Crystal record: YCuAs2 (I4/mmm)

The starting structure is a calculated one from the Alexandria database (agm002269067).

Method
We optimised the atoms and lattice with plane-wave r2SCAN in our DFT code, keeping the symmetry. For comparison we relaxed it with PBEsol (our DFT code) and the machine-learned potential SevenNet-l3i5.

Computing times, on virtual CPUs of a shared Intel Xeon server
Method | k-points | One run
r2SCAN (our DFT code) | 9×9×9 | 2.8 min on 1 CPU
r2SCAN (VASP) | 9×9×9 | not given
PBEsol (our DFT code) | 9×9×9 | 96 s on 1 CPU
r2SCAN (our DFT code, second run) | 9×9×9 | 58 s on 1 CPU
HSE06 (our DFT code) | 9×9×9 | 53 s on 16 CPUs
HISS (our DFT code) | 9×9×9 | 52 s on 16 CPUs
SevenNet-l3i5 | n/a | under 1 s on 1 CPU
One run is the wall time to compute the 8-atom cell from scratch, at fixed geometry with those k-points, plus any analysis of its bands, orbitals and charges, which differs between methods.

The density of states is a broadened average over interpolated bands, and can be 20% or more from the value at the Fermi level itself.

Structure
The crystal is tetragonal, I4/mmm (No. 139), with a = 3.880 Å, c = 19.924 Å. Its sites are Cu 4d (0, 1/2, 1/4); As 4c (0, 1/2, 0), 4e (0, 0, 0.3284); Y 4e (0, 0, 0.1181).

Properties
Property | Method and value
Formation energy (eV/atom) | r2SCAN gives −0.934, PBEsol gives −0.859, SevenNet-l3i5 gives −0.812
Volume per atom (Å³) | r2SCAN gives 18.75, PBEsol gives 18.12, SevenNet-l3i5 gives 18.93
Bulk modulus (GPa) | PBEsol gives 100, SevenNet-l3i5 gives 96
Density of states at E_F (states/eV per atom) | r2SCAN gives 0.19, PBEsol gives 0.20
Shear modulus (GPa) | PBEsol gives 60, SevenNet-l3i5 gives 41
Debye temperature from elasticity (K) | PBEsol gives 372, SevenNet-l3i5 gives 310

It has no band gap in r2SCAN. It has none in HSE06 or HISS either.

Stability
At 0 K, SevenNet-l3i5 finds it unstable, with imaginary vibration at the zone centre (down to 61i cm⁻¹).